Relaxed structures: K2PtTe2

In K2PtTe2, a fraction x of the Te atoms was replaced by Se. Every composition used one cell of 10 atoms with 4 of these sites, and the atoms and the lattice relaxed.

K2PtTe2 (Immm), relaxed in HSE06 (VASP):
{"group": "Immm", "cell": {"a": 3.985, "b": 7.959, "c": 10.403}, "sites": [["K", "4i", 0, 0, 0.2954], ["Pt", "2b", 0, 0.5, 0.5], ["Te", "4g", 0, 0.2183, 0]]}

K2PtTe2 (Immm), relaxed in PBEsol (VASP):
{"group": "Immm", "cell": {"a": 3.969, "b": 7.786, "c": 10.292}, "sites": [["K", "4i", 0, 0, 0.2931], ["Pt", "2b", 0, 0.5, 0.5], ["Te", "4g", 0, 0.2229, 0]]}

K2PtTe2 (Immm), relaxed in MS-PBEl (VASP):
{"group": "Immm", "cell": {"a": 4.004, "b": 8.047, "c": 10.614}, "sites": [["K", "4i", 0, 0, 0.294], ["Pt", "2b", 0, 0.5, 0.5], ["Te", "4g", 0, 0.2138, 0]]}

K4Pt2Te3Se (Cm), relaxed in PBEsol (VASP):
{"group": "Cm", "cell": {"a": 8.635, "b": 10.162, "c": 7.828, "beta": 117.24}, "sites": [["K", "4b", 0.4932, 0.2024, 0.4901], ["K", "4b", 0.4993, 0.2092, 0.0032], ["Pt", "2a", 0.0057, 0, 0.7583], ["Pt", "2a", 0.0065, 0, 0.2497], ["Se", "2a", 0.2148, 0, 0.1088], ["Te", "2a", 0.2312, 0, 0.6183], ["Te", "2a", 0.2733, 0.5, 0.8867], ["Te", "2a", 0.2834, 0.5, 0.3915]]}

K4Pt2Te3Se (Cm), relaxed in MS-PBEl (VASP):
{"group": "Cm", "cell": {"a": 8.888, "b": 10.475, "c": 7.896, "beta": 116.74}, "sites": [["K", "4b", 0.0011, 0.2911, 0.002], ["K", "4b", 0.493, 0.2016, 0.4915], ["Pt", "2a", 0.0048, 0, 0.7578], ["Pt", "2a", 0.0052, 0, 0.2496], ["Se", "2a", 0.2063, 0, 0.1053], ["Te", "2a", 0.2214, 0, 0.6137], ["Te", "2a", 0.2825, 0.5, 0.8911], ["Te", "2a", 0.2914, 0.5, 0.3955]]}

K2PtTeSe (C2/m), relaxed in PBEsol (VASP):
{"group": "C2/m", "cell": {"a": 8.527, "b": 10.002, "c": 7.714, "beta": 117.24}, "sites": [["K", "8j", 0.0051, 0.2947, 0.7628], ["Pt", "2a", 0, 0, 0], ["Pt", "2c", 0, 0, 0.5], ["Se", "4i", 0.208, 0, 0.8548], ["Te", "4i", 0.2345, 0, 0.3691]]}

K2PtTeSe (C2/m), relaxed in r2SCAN (VASP):
{"group": "C2/m", "cell": {"a": 8.665, "b": 10.024, "c": 7.74, "beta": 116.9}, "sites": [["K", "8j", 0.0056, 0.2959, 0.7635], ["Pt", "2a", 0, 0, 0], ["Pt", "2c", 0, 0, 0.5], ["Se", "4i", 0.2072, 0, 0.8545], ["Te", "4i", 0.2321, 0, 0.3681]]}

K2PtTeSe (C2/m), relaxed in MS-PBEl (VASP):
{"group": "C2/m", "cell": {"a": 8.784, "b": 10.312, "c": 7.78, "beta": 116.85}, "sites": [["K", "8j", 0.007, 0.2948, 0.7604], ["Pt", "2a", 0, 0, 0], ["Pt", "2c", 0, 0, 0.5], ["Se", "4i", 0.2008, 0, 0.8521], ["Te", "4i", 0.2248, 0, 0.3651]]}

K4Pt2TeSe3 (Cm), relaxed in PBEsol (VASP):
{"group": "Cm", "cell": {"a": 8.351, "b": 9.874, "c": 7.615, "beta": 117.34}, "sites": [["K", "4b", 0.4904, 0.2054, 0.9909], ["K", "4b", 0.4951, 0.1992, 0.5039], ["Pt", "2a", 0.0079, 0, 0.7574], ["Pt", "2a", 0.0089, 0, 0.2498], ["Se", "2a", 0.2201, 0, 0.6105], ["Se", "2a", 0.2295, 0, 0.1145], ["Se", "2a", 0.2901, 0.5, 0.8943], ["Te", "2a", 0.2725, 0.5, 0.3839]]}

K4Pt2TeSe3 (Cm), relaxed in r2SCAN (VASP):
{"group": "Cm", "cell": {"a": 8.48, "b": 9.893, "c": 7.638, "beta": 116.98}, "sites": [["K", "4b", 0.4905, 0.2044, 0.9907], ["K", "4b", 0.4957, 0.198, 0.5045], ["Pt", "2a", 0.0074, 0, 0.7571], ["Pt", "2a", 0.0083, 0, 0.2495], ["Se", "2a", 0.2189, 0, 0.6099], ["Se", "2a", 0.2278, 0, 0.1137], ["Se", "2a", 0.2909, 0.5, 0.8947], ["Te", "2a", 0.2744, 0.5, 0.3848]]}

K4Pt2TeSe3 (Cm), relaxed in MS-PBEl (VASP):
{"group": "Cm", "cell": {"a": 8.593, "b": 10.166, "c": 7.679, "beta": 116.81}, "sites": [["K", "4b", 0.4897, 0.2053, 0.9924], ["K", "4b", 0.4959, 0.1988, 0.5029], ["Pt", "2a", 0.0074, 0, 0.7569], ["Pt", "2a", 0.0081, 0, 0.2493], ["Se", "2a", 0.2127, 0, 0.6067], ["Se", "2a", 0.2211, 0, 0.1105], ["Se", "2a", 0.2977, 0.5, 0.8976], ["Te", "2a", 0.2817, 0.5, 0.3883]]}

K2PtSe2 (C2/m), relaxed in HSE06 (VASP):
{"group": "C2/m", "cell": {"a": 8.333, "b": 9.81, "c": 3.759, "beta": 116.78}, "sites": [["K", "4g", 0, 0.3013, 0], ["Pt", "2c", 0, 0, 0.5], ["Se", "4i", 0.2179, 0, 0.2177]]}

K2PtSe2 (started in C2/m), relaxed in PBEsol (VASP):
{"group": "Immm", "cell": {"a": 3.756, "b": 7.273, "c": 9.707}, "sites": [["K", "4i", 0, 0, 0.2994], ["Pt", "2b", 0, 0.5, 0.5], ["Se", "4g", 0, 0.2218, 0]]}

K2PtSe2 (started in C2/m), relaxed in r2SCAN (VASP):
{"group": "Immm", "cell": {"a": 3.765, "b": 7.404, "c": 9.723}, "sites": [["K", "4i", 0, 0, 0.3005], ["Pt", "2b", 0, 0.5, 0.5], ["Se", "4g", 0, 0.2207, 0]]}

K2PtSe2 (started in C2/m), relaxed in MS-PBEl (VASP):
{"group": "Immm", "cell": {"a": 3.786, "b": 7.515, "c": 9.989}, "sites": [["K", "4i", 0, 0, 0.2996], ["Pt", "2b", 0, 0.5, 0.5], ["Se", "4g", 0, 0.2141, 0]]}
